Relaxed structures: Mg8Bi

One point defect at a time was put into Mg8Bi: Mg vacancy (next to 2 Bi and 10 Mg); Bi vacancy. The perfect cell has 72 atoms. Its lattice was held, and the atoms relaxed.

Mg8Bi (I4/mmm), relaxed in SG4 (VASP):
{"group": "I4/mmm", "cell": {"a": 9.708, "c": 4.448}, "sites": [["Bi", "2a", 0, 0, 0], ["Mg", "8h", 0.1704, 0.1704, 0.5], ["Mg", "8i", 0, 0.336, 0]]}

A neutral Mg vacancy (next to 2 Bi and 10 Mg) in Mg8Bi (I4/mmm), 72-atom cell, relaxed in r2SCAN (our DFT code):
{"group": "Imm2", "cell": {"a": 13.798, "b": 17.714, "c": 13.798}, "sites": [["Bi", "2a", 0, 0, 0.0009], ["Bi", "2b", 0, 0.5, 0.9992], ["Bi", "4d", 0, 0.1258, 0.4984], ["Bi", "4d", 0, 0.2493, 0.0013], ["Bi", "4d", 0, 0.3759, 0.5006], ["Mg", "2a", 0, 0, 0.6705], ["Mg", "2b", 0, 0.5, 0.3291], ["Mg", "2b", 0, 0.5, 0.6709], ["Mg", "4c", 0.1679, 0, 0.5011], ["Mg", "4c", 0.1682, 0.5, 0.1681], ["Mg", "4c", 0.1685, 0, 0.8314], ["Mg", "4c", 0.1695, 0.5, 0.8322], ["Mg", "4c", 0.1702, 0.5, 0.4998], ["Mg", "4c", 0.1708, 0, 0.1672], ["Mg", "4d", 0, 0.1211, 0.1736], ["Mg", "4d", 0, 0.1252, 0.8298], ["Mg", "4d", 0, 0.249, 0.6687], ["Mg", "4d", 0, 0.2495, 0.3291], ["Mg", "4d", 0, 0.3748, 0.1703], ["Mg", "4d", 0, 0.3748, 0.8298], ["Mg", "8e", 0.1661, 0.1233, 0.3324], ["Mg", "8e", 0.1675, 0.2488, 0.1684], ["Mg", "8e", 0.1678, 0.3748, 0.3312], ["Mg", "8e", 0.168, 0.3749, 0.6683], ["Mg", "8e", 0.1684, 0.1252, 0.6683], ["Mg", "8e", 0.1687, 0.2506, 0.8316], ["Mg", "8e", 0.1701, 0.25, 0.4994], ["Mg", "8e", 0.1705, 0.1248, 0.9998], ["Mg", "8e", 0.1711, 0.375, 0.9999]]}

A neutral Mg vacancy (next to 2 Bi and 10 Mg) in Mg8Bi (I4/mmm), 72-atom cell, relaxed in PBEsol (our DFT code):
{"group": "Imm2", "cell": {"a": 13.734, "b": 17.795, "c": 13.734}, "sites": [["Bi", "2a", 0, 0, 0.0005], ["Bi", "2b", 0, 0.5, 0.9995], ["Bi", "4d", 0, 0.1254, 0.498], ["Bi", "4d", 0, 0.2492, 0.0015], ["Bi", "4d", 0, 0.3757, 0.5004], ["Mg", "2a", 0, 0, 0.6704], ["Mg", "2b", 0, 0.5, 0.329], ["Mg", "2b", 0, 0.5, 0.6709], ["Mg", "4c", 0.1673, 0, 0.5003], ["Mg", "4c", 0.1681, 0, 0.8314], ["Mg", "4c", 0.1684, 0.5, 0.1678], ["Mg", "4c", 0.1693, 0.5, 0.8324], ["Mg", "4c", 0.1702, 0, 0.1676], ["Mg", "4c", 0.1703, 0.5, 0.4999], ["Mg", "4d", 0, 0.121, 0.174], ["Mg", "4d", 0, 0.1253, 0.8296], ["Mg", "4d", 0, 0.2493, 0.669], ["Mg", "4d", 0, 0.2497, 0.3291], ["Mg", "4d", 0, 0.3747, 0.83], ["Mg", "4d", 0, 0.3748, 0.1703], ["Mg", "8e", 0.1658, 0.1232, 0.3326], ["Mg", "8e", 0.1676, 0.249, 0.1683], ["Mg", "8e", 0.1679, 0.3749, 0.3313], ["Mg", "8e", 0.168, 0.1251, 0.668], ["Mg", "8e", 0.1681, 0.3749, 0.6683], ["Mg", "8e", 0.1685, 0.2506, 0.8317], ["Mg", "8e", 0.1701, 0.25, 0.4994], ["Mg", "8e", 0.1704, 0.1249, 0.9999], ["Mg", "8e", 0.1712, 0.375, 0.9999]]}

A neutral Mg vacancy (next to 2 Bi and 10 Mg) in Mg8Bi (I4/mmm), 72-atom cell, relaxed in SG4 (VASP):
{"group": "Imm2", "cell": {"a": 13.729, "b": 17.79, "c": 13.729}, "sites": [["Bi", "2a", 0, 0, 0.0003], ["Bi", "2b", 0, 0.5, 0.9995], ["Bi", "4d", 0, 0.1252, 0.4978], ["Bi", "4d", 0, 0.2492, 0.0015], ["Bi", "4d", 0, 0.3757, 0.5003], ["Mg", "2a", 0, 0, 0.6702], ["Mg", "2b", 0, 0.5, 0.3292], ["Mg", "2b", 0, 0.5, 0.6707], ["Mg", "4c", 0.1674, 0, 0.5002], ["Mg", "4c", 0.168, 0, 0.8315], ["Mg", "4c", 0.1683, 0.5, 0.1677], ["Mg", "4c", 0.1689, 0.5, 0.8325], ["Mg", "4c", 0.17, 0, 0.1676], ["Mg", "4c", 0.1702, 0.5, 0.4999], ["Mg", "4d", 0, 0.1207, 0.1741], ["Mg", "4d", 0, 0.1254, 0.8297], ["Mg", "4d", 0, 0.2492, 0.6687], ["Mg", "4d", 0, 0.2497, 0.3294], ["Mg", "4d", 0, 0.3746, 0.8301], ["Mg", "4d", 0, 0.3748, 0.1702], ["Mg", "8e", 0.1657, 0.123, 0.3327], ["Mg", "8e", 0.1674, 0.2489, 0.1683], ["Mg", "8e", 0.1678, 0.3749, 0.3314], ["Mg", "8e", 0.1679, 0.1251, 0.6678], ["Mg", "8e", 0.168, 0.3749, 0.6682], ["Mg", "8e", 0.1684, 0.2506, 0.8318], ["Mg", "8e", 0.1699, 0.25, 0.4994], ["Mg", "8e", 0.1701, 0.1248, 0], ["Mg", "8e", 0.1709, 0.375, 0.9999]]}

A neutral Bi vacancy in Mg8Bi (I4/mmm), 72-atom cell, relaxed in r2SCAN (our DFT code):
{"group": "I4/mmm", "cell": {"a": 13.798, "c": 17.714}, "sites": [["Bi", "2b", 0, 0, 0.5], ["Bi", "4e", 0, 0, 0.2504], ["Bi", "8g", 0, 0.5, 0.1262], ["Mg", "8h", 0.1655, 0.1655, 0], ["Mg", "8h", 0.1701, 0.1701, 0.5], ["Mg", "8i", 0, 0.3285, 0], ["Mg", "8j", 0, 0.3308, 0.5], ["Mg", "16m", 0.1677, 0.1677, 0.2501], ["Mg", "16n", 0, 0.166, 0.1216], ["Mg", "16n", 0, 0.1705, 0.3759], ["Mg", "16n", 0, 0.3279, 0.249], ["Mg", "32o", 0.1678, 0.331, 0.1252]]}

A neutral Bi vacancy in Mg8Bi (I4/mmm), 72-atom cell, relaxed in PBEsol (our DFT code):
{"group": "I4/mmm", "cell": {"a": 13.734, "c": 17.795}, "sites": [["Bi", "2b", 0, 0, 0.5], ["Bi", "4e", 0, 0, 0.251], ["Bi", "8g", 0, 0.5, 0.1263], ["Mg", "8h", 0.1651, 0.1651, 0], ["Mg", "8h", 0.17, 0.17, 0.5], ["Mg", "8i", 0, 0.3291, 0], ["Mg", "8j", 0, 0.3307, 0.5], ["Mg", "16m", 0.1676, 0.1676, 0.25], ["Mg", "16n", 0, 0.1655, 0.1213], ["Mg", "16n", 0, 0.1705, 0.3756], ["Mg", "16n", 0, 0.3277, 0.249], ["Mg", "32o", 0.1678, 0.3311, 0.1252]]}

A neutral Bi vacancy in Mg8Bi (I4/mmm), 72-atom cell, relaxed in SG4 (VASP):
{"group": "I4/mmm", "cell": {"a": 13.729, "c": 17.79}, "sites": [["Bi", "2b", 0, 0, 0.5], ["Bi", "4e", 0, 0, 0.2512], ["Bi", "8g", 0, 0.5, 0.1263], ["Mg", "8h", 0.1651, 0.1651, 0], ["Mg", "8h", 0.1699, 0.1699, 0.5], ["Mg", "8i", 0, 0.3293, 0], ["Mg", "8j", 0, 0.3308, 0.5], ["Mg", "16m", 0.1674, 0.1674, 0.25], ["Mg", "16n", 0, 0.1653, 0.1213], ["Mg", "16n", 0, 0.1703, 0.3757], ["Mg", "16n", 0, 0.3278, 0.2491], ["Mg", "32o", 0.1677, 0.3312, 0.1252]]}
